Relaxed structures: InGaN2

In InGaN2, every Ga atom was replaced by Al or Sc. Each began in the structure of InGaN2, and the atoms and the lattice relaxed within its symmetry.

InGaN2 (Pmc21), relaxed in TPSS (VASP):
{"group": "Pmc2_1", "cell": {"a": 3.368, "b": 5.905, "c": 5.493}, "sites": [["Ga", "2a", 0, 0.3394, 0.0005], ["In", "2b", 0.5, 0.1734, 0.5021], ["N", "2a", 0, 0.3583, 0.6448], ["N", "2b", 0.5, 0.1844, 0.1027]]}

InGaN2 (Pmc21), relaxed in LDA (CP2K):
{"group": "Pmc2_1", "cell": {"a": 3.322, "b": 5.815, "c": 5.433}, "sites": [["Ga", "2a", 0, 0.3392, 0.0007], ["In", "2b", 0.5, 0.173, 0.5009], ["N", "2a", 0, 0.3566, 0.6443], ["N", "2b", 0.5, 0.1838, 0.1041]]}

InAlN2 (Pmc21), relaxed in TPSS (VASP):
{"group": "Pmc2_1", "cell": {"a": 3.309, "b": 5.805, "c": 5.408}, "sites": [["Al", "2a", 0, 0.3391, 0.0009], ["In", "2b", 0.5, 0.1768, 0.5018], ["N", "2a", 0, 0.3682, 0.6527], ["N", "2b", 0.5, 0.1899, 0.0946]]}

InScN2 (Pmc21), relaxed in TPSS (VASP):
{"group": "Pmc2_1", "cell": {"a": 3.579, "b": 6.168, "c": 5.522}, "sites": [["In", "2b", 0.5, 0.1706, 0.5074], ["N", "2a", 0, 0.3449, 0.6256], ["N", "2b", 0.5, 0.1706, 0.1085], ["Sc", "2a", 0, 0.3295, 0.0085]]}

InScN2 (Pmc21), relaxed in LDA (CP2K):
{"group": "Pmc2_1", "cell": {"a": 3.515, "b": 6.049, "c": 5.444}, "sites": [["In", "2b", 0.5, 0.1722, 0.5063], ["N", "2a", 0, 0.3461, 0.6269], ["N", "2b", 0.5, 0.17, 0.1087], ["Sc", "2a", 0, 0.329, 0.0081]]}

InScN2 (Pmc21), held on the lattice of InGaN2, relaxed in r2SCAN (VASP):
{"group": "Pmc2_1", "cell": {"a": 3.349, "b": 5.861, "c": 5.462}, "sites": [["In", "2b", 0.5, 0.1722, 0.5002], ["N", "2a", 0, 0.3459, 0.6306], ["N", "2b", 0.5, 0.166, 0.1155], ["Sc", "2a", 0, 0.3297, 0.0037]]}

InScN2 (Pmc21), held on the lattice of InGaN2, relaxed in PBEsol (VASP):
{"group": "Pmc2_1", "cell": {"a": 3.339, "b": 5.844, "c": 5.451}, "sites": [["In", "2b", 0.5, 0.1733, 0.4999], ["N", "2a", 0, 0.3474, 0.6314], ["N", "2b", 0.5, 0.1656, 0.1151], ["Sc", "2a", 0, 0.329, 0.0036]]}

InScN2 (Pmc21), held on the lattice of InGaN2, relaxed in TPSS (VASP):
{"group": "Pmc2_1", "cell": {"a": 3.367, "b": 5.905, "c": 5.492}, "sites": [["In", "2b", 0.5, 0.1726, 0.5002], ["N", "2a", 0, 0.3475, 0.6315], ["N", "2b", 0.5, 0.1661, 0.1145], ["Sc", "2a", 0, 0.3294, 0.0038]]}
